Relaxed structures: Hf2Ta3VC6

In Hf2Ta3VC6, every Ta atom was replaced by Mo or W. Each began in the structure of Hf2Ta3VC6, and the atoms and the lattice relaxed within its symmetry.

Hf2Ta3VC6 (P3m1), relaxed in SG4 (VASP):
{"group": "P3m1", "cell": {"a": 3.152, "c": 15.297}, "sites": [["C", "1a", 0, 0, 0.2483], ["C", "1a", 0, 0, 0.739], ["C", "1b", "1/3", "2/3", 0.4256], ["C", "1b", "1/3", "2/3", 0.9155], ["C", "1c", "2/3", "1/3", 0.0813], ["C", "1c", "2/3", "1/3", 0.5913], ["Hf", "1c", "2/3", "1/3", 0.3367], ["Hf", "1c", "2/3", "1/3", 0.8245], ["Ta", "1a", 0, 0, 0.5107], ["Ta", "1a", 0, 0, 0.9992], ["Ta", "1b", "1/3", "2/3", 0.1644], ["V", "1b", "1/3", "2/3", 0.6635]]}

Hf2Ta3VC6 (P3m1), relaxed in HSE06 (our DFT code):
{"group": "P3m1", "cell": {"a": 3.163, "c": 15.345}, "sites": [["C", "1a", 0, 0, 0.248], ["C", "1a", 0, 0, 0.7387], ["C", "1b", "1/3", "2/3", 0.426], ["C", "1b", "1/3", "2/3", 0.916], ["C", "1c", "2/3", "1/3", 0.0813], ["C", "1c", "2/3", "1/3", 0.5912], ["Hf", "1c", "2/3", "1/3", 0.3368], ["Hf", "1c", "2/3", "1/3", 0.8239], ["Ta", "1a", 0, 0, 0.5115], ["Ta", "1a", 0, 0, 0.9995], ["Ta", "1b", "1/3", "2/3", 0.1641], ["V", "1b", "1/3", "2/3", 0.6629]]}

Hf2Mo3VC6 (P3m1), unstable to distortion according to a learned potential, relaxed in PBEsol (our DFT code):
{"group": "P3m1", "cell": {"a": 3.099, "c": 15.195}, "sites": [["C", "1a", 0, 0, 0.2467], ["C", "1a", 0, 0, 0.7385], ["C", "1b", "1/3", "2/3", 0.4264], ["C", "1b", "1/3", "2/3", 0.9179], ["C", "1c", "2/3", "1/3", 0.0822], ["C", "1c", "2/3", "1/3", 0.5902], ["Hf", "1c", "2/3", "1/3", 0.3352], ["Hf", "1c", "2/3", "1/3", 0.8281], ["Mo", "1a", 0, 0, 0.5102], ["Mo", "1a", 0, 0, 0.998], ["Mo", "1b", "1/3", "2/3", 0.1669], ["V", "1b", "1/3", "2/3", 0.6597]]}

Hf2Mo3VC6 (P3m1), unstable to distortion according to a learned potential, relaxed in SG4 (VASP):
{"group": "P3m1", "cell": {"a": 3.097, "c": 15.179}, "sites": [["C", "1a", 0, 0, 0.2466], ["C", "1a", 0, 0, 0.7385], ["C", "1b", "1/3", "2/3", 0.4263], ["C", "1b", "1/3", "2/3", 0.918], ["C", "1c", "2/3", "1/3", 0.0823], ["C", "1c", "2/3", "1/3", 0.5901], ["Hf", "1c", "2/3", "1/3", 0.3353], ["Hf", "1c", "2/3", "1/3", 0.8281], ["Mo", "1a", 0, 0, 0.5101], ["Mo", "1a", 0, 0, 0.9981], ["Mo", "1b", "1/3", "2/3", 0.1669], ["V", "1b", "1/3", "2/3", 0.6598]]}

Hf2Mo3VC6 (P3m1), unstable to distortion according to a learned potential, relaxed in r2SCAN+SOC (our DFT code):
{"group": "P3m1", "cell": {"a": 3.12, "c": 15.288}, "sites": [["C", "1a", 0, 0, 0.2472], ["C", "1a", 0, 0, 0.7393], ["C", "1b", "1/3", "2/3", 0.4259], ["C", "1b", "1/3", "2/3", 0.9175], ["C", "1c", "2/3", "1/3", 0.0823], ["C", "1c", "2/3", "1/3", 0.59], ["Hf", "1c", "2/3", "1/3", 0.3353], ["Hf", "1c", "2/3", "1/3", 0.828], ["Mo", "1a", 0, 0, 0.5103], ["Mo", "1a", 0, 0, 0.998], ["Mo", "1b", "1/3", "2/3", 0.167], ["V", "1b", "1/3", "2/3", 0.6592]]}

Hf2Mo3VC6 (P3m1), unstable to distortion according to a learned potential, relaxed in HSE06 (our DFT code):
{"group": "P3m1", "cell": {"a": 3.102, "c": 15.212}, "sites": [["C", "1a", 0, 0, 0.2465], ["C", "1a", 0, 0, 0.7381], ["C", "1b", "1/3", "2/3", 0.4268], ["C", "1b", "1/3", "2/3", 0.9182], ["C", "1c", "2/3", "1/3", 0.0822], ["C", "1c", "2/3", "1/3", 0.5907], ["Hf", "1c", "2/3", "1/3", 0.3355], ["Hf", "1c", "2/3", "1/3", 0.8278], ["Mo", "1a", 0, 0, 0.5109], ["Mo", "1a", 0, 0, 0.9985], ["Mo", "1b", "1/3", "2/3", 0.1664], ["V", "1b", "1/3", "2/3", 0.6583]]}

Hf2W3VC6 (P3m1), relaxed in PBEsol (our DFT code):
{"group": "P3m1", "cell": {"a": 3.107, "c": 15.175}, "sites": [["C", "1a", 0, 0, 0.246], ["C", "1a", 0, 0, 0.7388], ["C", "1b", "1/3", "2/3", 0.4269], ["C", "1b", "1/3", "2/3", 0.9185], ["C", "1c", "2/3", "1/3", 0.0823], ["C", "1c", "2/3", "1/3", 0.5893], ["Hf", "1c", "2/3", "1/3", 0.3351], ["Hf", "1c", "2/3", "1/3", 0.8276], ["V", "1b", "1/3", "2/3", 0.66], ["W", "1a", 0, 0, 0.5104], ["W", "1a", 0, 0, 0.9987], ["W", "1b", "1/3", "2/3", 0.1665]]}

Hf2W3VC6 (P3m1), relaxed in SG4 (VASP):
{"group": "P3m1", "cell": {"a": 3.106, "c": 15.162}, "sites": [["C", "1a", 0, 0, 0.2461], ["C", "1a", 0, 0, 0.7388], ["C", "1b", "1/3", "2/3", 0.4268], ["C", "1b", "1/3", "2/3", 0.9184], ["C", "1c", "2/3", "1/3", 0.0823], ["C", "1c", "2/3", "1/3", 0.5893], ["Hf", "1c", "2/3", "1/3", 0.3352], ["Hf", "1c", "2/3", "1/3", 0.8275], ["V", "1b", "1/3", "2/3", 0.6601], ["W", "1a", 0, 0, 0.5103], ["W", "1a", 0, 0, 0.9987], ["W", "1b", "1/3", "2/3", 0.1665]]}

Hf2W3VC6 (P3m1), relaxed in r2SCAN+SOC (our DFT code):
{"group": "P3m1", "cell": {"a": 3.123, "c": 15.257}, "sites": [["C", "1a", 0, 0, 0.2462], ["C", "1a", 0, 0, 0.7395], ["C", "1b", "1/3", "2/3", 0.4266], ["C", "1b", "1/3", "2/3", 0.9186], ["C", "1c", "2/3", "1/3", 0.0824], ["C", "1c", "2/3", "1/3", 0.5886], ["Hf", "1c", "2/3", "1/3", 0.335], ["Hf", "1c", "2/3", "1/3", 0.8276], ["V", "1b", "1/3", "2/3", 0.6596], ["W", "1a", 0, 0, 0.5105], ["W", "1a", 0, 0, 0.9987], ["W", "1b", "1/3", "2/3", 0.1667]]}

Hf2W3VC6 (P3m1), relaxed in HSE06 (our DFT code):
{"group": "P3m1", "cell": {"a": 3.111, "c": 15.205}, "sites": [["C", "1a", 0, 0, 0.246], ["C", "1a", 0, 0, 0.7384], ["C", "1b", "1/3", "2/3", 0.4272], ["C", "1b", "1/3", "2/3", 0.9185], ["C", "1c", "2/3", "1/3", 0.0823], ["C", "1c", "2/3", "1/3", 0.5898], ["Hf", "1c", "2/3", "1/3", 0.3354], ["Hf", "1c", "2/3", "1/3", 0.8269], ["V", "1b", "1/3", "2/3", 0.6587], ["W", "1a", 0, 0, 0.5115], ["W", "1a", 0, 0, 0.9992], ["W", "1b", "1/3", "2/3", 0.1659]]}

Hf2Mo3VC6 (P3m1), held on the lattice of Hf2Ta3VC6, relaxed in r2SCAN (our DFT code):
{"group": "P3m1", "cell": {"a": 3.172, "c": 15.393}, "sites": [["C", "1a", 0, 0, 0.2471], ["C", "1a", 0, 0, 0.7397], ["C", "1b", "1/3", "2/3", 0.4258], ["C", "1b", "1/3", "2/3", 0.918], ["C", "1c", "2/3", "1/3", 0.0824], ["C", "1c", "2/3", "1/3", 0.5894], ["Hf", "1c", "2/3", "1/3", 0.3353], ["Hf", "1c", "2/3", "1/3", 0.828], ["Mo", "1a", 0, 0, 0.5105], ["Mo", "1a", 0, 0, 0.9985], ["Mo", "1b", "1/3", "2/3", 0.1668], ["V", "1b", "1/3", "2/3", 0.6587]]}

Hf2Mo3VC6 (P3m1), held on the lattice of Hf2Ta3VC6, relaxed in PBEsol (our DFT code):
{"group": "P3m1", "cell": {"a": 3.152, "c": 15.305}, "sites": [["C", "1a", 0, 0, 0.2465], ["C", "1a", 0, 0, 0.7391], ["C", "1b", "1/3", "2/3", 0.4262], ["C", "1b", "1/3", "2/3", 0.9183], ["C", "1c", "2/3", "1/3", 0.0823], ["C", "1c", "2/3", "1/3", 0.5895], ["Hf", "1c", "2/3", "1/3", 0.3352], ["Hf", "1c", "2/3", "1/3", 0.8282], ["Mo", "1a", 0, 0, 0.5103], ["Mo", "1a", 0, 0, 0.9985], ["Mo", "1b", "1/3", "2/3", 0.1667], ["V", "1b", "1/3", "2/3", 0.6591]]}

Hf2Mo3VC6 (P3m1), held on the lattice of Hf2Ta3VC6, relaxed in SG4 (VASP):
{"group": "P3m1", "cell": {"a": 3.152, "c": 15.297}, "sites": [["C", "1a", 0, 0, 0.2465], ["C", "1a", 0, 0, 0.7391], ["C", "1b", "1/3", "2/3", 0.4262], ["C", "1b", "1/3", "2/3", 0.9184], ["C", "1c", "2/3", "1/3", 0.0823], ["C", "1c", "2/3", "1/3", 0.5894], ["Hf", "1c", "2/3", "1/3", 0.3352], ["Hf", "1c", "2/3", "1/3", 0.8283], ["Mo", "1a", 0, 0, 0.5102], ["Mo", "1a", 0, 0, 0.9986], ["Mo", "1b", "1/3", "2/3", 0.1667], ["V", "1b", "1/3", "2/3", 0.6592]]}

Hf2Mo3VC6 (P3m1), held on the lattice of Hf2Ta3VC6, relaxed in r2SCAN+SOC (our DFT code):
{"group": "P3m1", "cell": {"a": 3.17, "c": 15.388}, "sites": [["C", "1a", 0, 0, 0.2472], ["C", "1a", 0, 0, 0.7398], ["C", "1b", "1/3", "2/3", 0.4257], ["C", "1b", "1/3", "2/3", 0.9179], ["C", "1c", "2/3", "1/3", 0.0824], ["C", "1c", "2/3", "1/3", 0.5895], ["Hf", "1c", "2/3", "1/3", 0.3353], ["Hf", "1c", "2/3", "1/3", 0.828], ["Mo", "1a", 0, 0, 0.5105], ["Mo", "1a", 0, 0, 0.9985], ["Mo", "1b", "1/3", "2/3", 0.1668], ["V", "1b", "1/3", "2/3", 0.6587]]}

Hf2Mo3VC6 (P3m1), held on the lattice of Hf2Ta3VC6, relaxed in HSE06 (our DFT code):
{"group": "P3m1", "cell": {"a": 3.163, "c": 15.344}, "sites": [["C", "1a", 0, 0, 0.2464], ["C", "1a", 0, 0, 0.7387], ["C", "1b", "1/3", "2/3", 0.4266], ["C", "1b", "1/3", "2/3", 0.9185], ["C", "1c", "2/3", "1/3", 0.0823], ["C", "1c", "2/3", "1/3", 0.5901], ["Hf", "1c", "2/3", "1/3", 0.3354], ["Hf", "1c", "2/3", "1/3", 0.8279], ["Mo", "1a", 0, 0, 0.5111], ["Mo", "1a", 0, 0, 0.9989], ["Mo", "1b", "1/3", "2/3", 0.1663], ["V", "1b", "1/3", "2/3", 0.6577]]}
